Computed properties of NaKS (P4/nmm)

This crystal was derived from NaLiS (P4/nmm) by replacing Li by K.

Structure relaxed by HSE06 in the program VASP. Also run on that structure: r2SCAN+D3(BJ) (GPAW). Relaxed separately: r2SCAN (VASP) and the machine-learned potential PET-OMAD-S.

Computing times, on virtual CPUs of a shared AMD EPYC server
Method | k-points | One run
HSE06 (VASP) | 4×4×3 | not given
r2SCAN (VASP) | 6×6×4 | not given
r2SCAN+D3(BJ) (GPAW) | 6×6×4 | 3.8 min on 2 CPUs
mBEEF (VASP) | 6×6×4 | not given
B3PW91 (VASP) | 3×3×2 | not given
PET-OMAD-S | n/a | under 1 s on 1 CPU
One run is the wall time to compute the 6-atom cell from scratch, at fixed geometry with those k-points, plus any analysis of its bands, orbitals and charges, which differs between methods. Semilocal runs correct the energies, forces and stresses of HSE06 (VASP) for a coarse k-mesh, and a single run's time leaves them out.

A machine-learned potential finds that this structure, once disturbed, distorts and gains at least 130 meV per atom. The formation energy's elemental references include the S8 molecule. The HSE06 k-mesh is coarse, which can put its gap about 0.05 eV off.

Tetragonal, P4/nmm (No. 129, origin choice 1), with a = 4.674 Å, c = 7.762 Å
K 2a (0, 0, 0)
Na 2c (1/2, 0, 0.397)
S 2c (0, 1/2, 0.260)

Property | Method and value
Band gap (eV) | HSE06 gives 2.71, r2SCAN gives 2.36, r2SCAN+D3(BJ) gives 2.31
Formation energy (eV/atom) | HSE06 gives −0.928, r2SCAN gives −1.059, PET-OMAD-S gives −0.891
Volume per atom (Å³) | HSE06 gives 28.26, r2SCAN gives 27.56, PET-OMAD-S gives 27.01
Harmonic-mean electron mass (m_e) | r2SCAN gives 0.325
Highest TO phonon at Γ (cm⁻¹) | PET-OMAD-S gives 252

In HSE06 the gap is indirect; the conduction edge is mainly S s and Na s. Local-orbital PBEsol+D3(BJ) in the program GPAW disagrees on the band gap, giving 1.54 eV. PBEsol+D3(BJ) in the program GPAW disagrees on the volume per atom, giving 24.79 Å³.

A sample of this composition has been made, with a cell that fits Pnma (quoted by Materials Cloud entry 9971 (no authors or year given)).

At 0 K, PBEsol in the program VASP finds it unstable, with imaginary vibration at the zone centre (down to 79i cm⁻¹).